Relaxed structures: Ti2W3N5

In Ti2W3N5, one N atom in 20 (site 2 of 3) was replaced by B, C or O. All runs used one cell of 40 atoms, in which the atoms and the lattice relaxed.

Ti2W3N5 (P-6m2), relaxed in r2SCAN:
{"group": "P-6m2", "cell": {"a": 2.864, "c": 14.017}, "sites": [["N", "1f", "2/3", "1/3", 0.5], ["N", "2i", "2/3", "1/3", 0.0968], ["N", "2i", "2/3", "1/3", 0.3027], ["Ti", "2g", 0, 0, 0.1994], ["W", "1a", 0, 0, 0], ["W", "2g", 0, 0, 0.3981]]}

Ti2W3N5 (P-6m2), relaxed in PBEsol:
{"group": "P-6m2", "cell": {"a": 2.85, "c": 13.933}, "sites": [["N", "1f", "2/3", "1/3", 0.5], ["N", "2i", "2/3", "1/3", 0.0974], ["N", "2i", "2/3", "1/3", 0.3014], ["Ti", "2g", 0, 0, 0.1993], ["W", "1a", 0, 0, 0], ["W", "2g", 0, 0, 0.398]]}

Ti2W3N5 (P-6m2), relaxed in HSE06:
{"group": "P-6m2", "cell": {"a": 2.85, "c": 13.946}, "sites": [["N", "1f", "2/3", "1/3", 0.5], ["N", "2i", "2/3", "1/3", 0.0967], ["N", "2i", "2/3", "1/3", 0.3029], ["Ti", "2g", 0, 0, 0.1994], ["W", "1a", 0, 0, 0], ["W", "2g", 0, 0, 0.3981]]}

B substituting for N (site 2 of 3) in Ti2W3N5 (P-6m2), 1 in 20, relaxed in r2SCAN:
{"group": "P3m1", "cell": {"a": 5.745, "c": 14.045}, "sites": [["B", "1a", 0, 0, 0.9024], ["N", "1a", 0, 0, 0.0977], ["N", "1a", 0, 0, 0.3034], ["N", "1a", 0, 0, 0.4991], ["N", "1a", 0, 0, 0.6944], ["N", "3d", 0.0021, 0.501, 0.9048], ["N", "3d", 0.5, 0.0001, 0.3034], ["N", "3d", 0.5001, 0.0002, 0.4996], ["N", "3d", 0.5005, 0.001, 0.6954], ["N", "3d", 0.5022, 0.0045, 0.0982], ["Ti", "1c", "2/3", "1/3", 0.1991], ["Ti", "1c", "2/3", "1/3", 0.8014], ["Ti", "3d", 0.1666, 0.3332, 0.1994], ["Ti", "3d", 0.1682, 0.3365, 0.8005], ["W", "1c", "2/3", "1/3", 0.0007], ["W", "1c", "2/3", "1/3", 0.3983], ["W", "1c", "2/3", "1/3", 0.6011], ["W", "3d", 0.1666, 0.3332, 0.6007], ["W", "3d", 0.1667, 0.3334, 0.3981], ["W", "3d", 0.1669, 0.3339, 0.0008]]}

B substituting for N (site 2 of 3) in Ti2W3N5 (P-6m2), 1 in 20, relaxed in PBEsol:
{"group": "P3m1", "cell": {"a": 5.716, "c": 13.964}, "sites": [["B", "1a", 0, 0, 0.9018], ["N", "1a", 0, 0, 0.098], ["N", "1a", 0, 0, 0.302], ["N", "1a", 0, 0, 0.4993], ["N", "1a", 0, 0, 0.6962], ["N", "3d", 0.0018, 0.5009, 0.9042], ["N", "3d", 0.5, 0, 0.302], ["N", "3d", 0.5001, 0.0001, 0.4996], ["N", "3d", 0.5006, 0.0013, 0.6968], ["N", "3d", 0.5021, 0.0043, 0.0986], ["Ti", "1c", "2/3", "1/3", 0.1993], ["Ti", "1c", "2/3", "1/3", 0.8012], ["Ti", "3d", 0.1666, 0.3332, 0.1995], ["Ti", "3d", 0.1685, 0.337, 0.8001], ["W", "1c", "2/3", "1/3", 0.0006], ["W", "1c", "2/3", "1/3", 0.3981], ["W", "1c", "2/3", "1/3", 0.6013], ["W", "3d", 0.1666, 0.3332, 0.601], ["W", "3d", 0.1667, 0.3334, 0.398], ["W", "3d", 0.1671, 0.3342, 0.0009]]}

B substituting for N (site 2 of 3) in Ti2W3N5 (P-6m2), 1 in 20, relaxed in HSE06:
{"group": "P3m1", "cell": {"a": 5.716, "c": 13.984}, "sites": [["B", "1a", 0, 0, 0.9025], ["N", "1a", 0, 0, 0.0977], ["N", "1a", 0, 0, 0.3035], ["N", "1a", 0, 0, 0.499], ["N", "1a", 0, 0, 0.6941], ["N", "3d", 0.0024, 0.5012, 0.905], ["N", "3d", 0.5001, 0.0001, 0.3036], ["N", "3d", 0.5001, 0.0002, 0.4995], ["N", "3d", 0.5003, 0.0006, 0.6951], ["N", "3d", 0.5023, 0.0045, 0.0983], ["Ti", "1c", "2/3", "1/3", 0.199], ["Ti", "1c", "2/3", "1/3", 0.8015], ["Ti", "3d", 0.1665, 0.3331, 0.1993], ["Ti", "3d", 0.1681, 0.3363, 0.8006], ["W", "1c", "2/3", "1/3", 0.0007], ["W", "1c", "2/3", "1/3", 0.3982], ["W", "1c", "2/3", "1/3", 0.601], ["W", "3d", 0.1666, 0.3333, 0.6006], ["W", "3d", 0.1667, 0.3334, 0.398], ["W", "3d", 0.1671, 0.3343, 0.001]]}

C substituting for N (site 2 of 3) in Ti2W3N5 (P-6m2), 1 in 20, relaxed in r2SCAN:
{"group": "P3m1", "cell": {"a": 5.735, "c": 14.023}, "sites": [["C", "1a", 0, 0, 0.9037], ["N", "1a", 0, 0, 0.0971], ["N", "1a", 0, 0, 0.303], ["N", "1a", 0, 0, 0.4997], ["N", "1a", 0, 0, 0.6959], ["N", "3d", 0.0007, 0.5004, 0.9042], ["N", "3d", 0.5, 0.0001, 0.303], ["N", "3d", 0.5, 0.0001, 0.4998], ["N", "3d", 0.5001, 0.0002, 0.6965], ["N", "3d", 0.5011, 0.0022, 0.0969], ["Ti", "1c", "2/3", "1/3", 0.1993], ["Ti", "1c", "2/3", "1/3", 0.8008], ["Ti", "3d", 0.1667, 0.3333, 0.1995], ["Ti", "3d", 0.1667, 0.3334, 0.8008], ["W", "1c", "2/3", "1/3", 0.0002], ["W", "1c", "2/3", "1/3", 0.3982], ["W", "1c", "2/3", "1/3", 0.6015], ["W", "3d", 0.1662, 0.3325, 0.0001], ["W", "3d", 0.1667, 0.3333, 0.6013], ["W", "3d", 0.1667, 0.3334, 0.3982]]}

C substituting for N (site 2 of 3) in Ti2W3N5 (P-6m2), 1 in 20, relaxed in PBEsol:
{"group": "P3m1", "cell": {"a": 5.708, "c": 13.939}, "sites": [["C", "1a", 0, 0, 0.9031], ["N", "1a", 0, 0, 0.0976], ["N", "1a", 0, 0, 0.3017], ["N", "1a", 0, 0, 0.4997], ["N", "1a", 0, 0, 0.6973], ["N", "3d", 0.0007, 0.5004, 0.9035], ["N", "3d", 0.5, 0, 0.3017], ["N", "3d", 0.5, 0.0001, 0.4998], ["N", "3d", 0.5002, 0.0003, 0.6978], ["N", "3d", 0.5011, 0.0021, 0.0975], ["Ti", "1c", "2/3", "1/3", 0.1993], ["Ti", "1c", "2/3", "1/3", 0.8008], ["Ti", "3d", 0.1667, 0.3333, 0.1995], ["Ti", "3d", 0.1668, 0.3335, 0.8007], ["W", "1c", "2/3", "1/3", 0.0002], ["W", "1c", "2/3", "1/3", 0.3981], ["W", "1c", "2/3", "1/3", 0.6016], ["W", "3d", 0.1663, 0.3327, 0.0001], ["W", "3d", 0.1667, 0.3334, 0.6015], ["W", "3d", 0.1667, 0.3334, 0.398]]}

C substituting for N (site 2 of 3) in Ti2W3N5 (P-6m2), 1 in 20, relaxed in HSE06:
{"group": "P3m1", "cell": {"a": 5.707, "c": 13.956}, "sites": [["C", "1a", 0, 0, 0.9037], ["N", "1a", 0, 0, 0.0969], ["N", "1a", 0, 0, 0.3031], ["N", "1a", 0, 0, 0.4996], ["N", "1a", 0, 0, 0.6957], ["N", "3d", 0.0007, 0.5004, 0.9044], ["N", "3d", 0.5, 0.0001, 0.3031], ["N", "3d", 0.5, 0.0001, 0.4997], ["N", "3d", 0.5001, 0.0001, 0.6963], ["N", "3d", 0.5011, 0.0023, 0.0968], ["Ti", "1c", "2/3", "1/3", 0.1993], ["Ti", "1c", "2/3", "1/3", 0.8008], ["Ti", "3d", 0.1666, 0.3333, 0.1995], ["Ti", "3d", 0.1667, 0.3333, 0.8008], ["W", "1c", "2/3", "1/3", 0.0002], ["W", "1c", "2/3", "1/3", 0.3982], ["W", "1c", "2/3", "1/3", 0.6015], ["W", "3d", 0.1663, 0.3327, 0.0001], ["W", "3d", 0.1667, 0.3334, 0.6013], ["W", "3d", 0.1667, 0.3334, 0.3982]]}

O substituting for N (site 2 of 3) in Ti2W3N5 (P-6m2), 1 in 20, relaxed in r2SCAN:
{"group": "P3m1", "cell": {"a": 5.726, "c": 14.037}, "sites": [["N", "1a", 0, 0, 0.0961], ["N", "1a", 0, 0, 0.3025], ["N", "1a", 0, 0, 0.4999], ["N", "1a", 0, 0, 0.6981], ["N", "3d", 0.0002, 0.5001, 0.5], ["N", "3d", 0.0003, 0.5002, 0.9028], ["N", "3d", 0.0012, 0.5006, 0.098], ["N", "3d", 0.5, 0.0001, 0.3027], ["N", "3d", 0.5, 0.0001, 0.6975], ["O", "1a", 0, 0, 0.8989], ["Ti", "1c", "2/3", "1/3", 0.1999], ["Ti", "1c", "2/3", "1/3", 0.8009], ["Ti", "3d", 0.1666, 0.3332, 0.1995], ["Ti", "3d", 0.1682, 0.3365, 0.7995], ["W", "1c", "2/3", "1/3", 0.0004], ["W", "1c", "2/3", "1/3", 0.3983], ["W", "1c", "2/3", "1/3", 0.6019], ["W", "3d", 0.1664, 0.3328, 0.6019], ["W", "3d", 0.1665, 0.3331, 0.3982], ["W", "3d", 0.1688, 0.3377, 0.0011]]}

O substituting for N (site 2 of 3) in Ti2W3N5 (P-6m2), 1 in 20, relaxed in PBEsol:
{"group": "P3m1", "cell": {"a": 5.697, "c": 13.961}, "sites": [["N", "1a", 0, 0, 0.0968], ["N", "1a", 0, 0, 0.3012], ["N", "1a", 0, 0, 0.5], ["N", "1a", 0, 0, 0.6994], ["N", "3d", 0, 0.5, 0.6989], ["N", "3d", 0.0001, 0.5, 0.5], ["N", "3d", 0.0004, 0.5002, 0.9022], ["N", "3d", 0.0011, 0.5006, 0.0986], ["N", "3d", 0.5, 0, 0.3013], ["O", "1a", 0, 0, 0.8978], ["Ti", "1c", "2/3", "1/3", 0.1998], ["Ti", "1c", "2/3", "1/3", 0.801], ["Ti", "3d", 0.1666, 0.3332, 0.1994], ["Ti", "3d", 0.1682, 0.3363, 0.7997], ["W", "1c", "2/3", "1/3", 0.0004], ["W", "1c", "2/3", "1/3", 0.3981], ["W", "1c", "2/3", "1/3", 0.6022], ["W", "3d", 0.1665, 0.333, 0.6021], ["W", "3d", 0.1666, 0.3332, 0.398], ["W", "3d", 0.1686, 0.3372, 0.0011]]}

O substituting for N (site 2 of 3) in Ti2W3N5 (P-6m2), 1 in 20, relaxed in HSE06:
{"group": "P3m1", "cell": {"a": 5.701, "c": 13.96}, "sites": [["N", "1a", 0, 0, 0.0963], ["N", "1a", 0, 0, 0.3029], ["N", "1a", 0, 0, 0.4999], ["N", "1a", 0, 0, 0.6978], ["N", "3d", 0.0001, 0.5001, 0.5], ["N", "3d", 0.0003, 0.5002, 0.9026], ["N", "3d", 0.0013, 0.5007, 0.098], ["N", "3d", 0.5, 0.0001, 0.303], ["N", "3d", 0.5001, 0.0001, 0.6972], ["O", "1a", 0, 0, 0.8994], ["Ti", "1c", "2/3", "1/3", 0.1998], ["Ti", "1c", "2/3", "1/3", 0.8009], ["Ti", "3d", 0.1666, 0.3332, 0.1994], ["Ti", "3d", 0.1683, 0.3366, 0.7994], ["W", "1c", "2/3", "1/3", 0.0004], ["W", "1c", "2/3", "1/3", 0.3982], ["W", "1c", "2/3", "1/3", 0.6019], ["W", "3d", 0.1664, 0.3329, 0.6019], ["W", "3d", 0.1666, 0.3331, 0.3981], ["W", "3d", 0.1687, 0.3374, 0.0011]]}
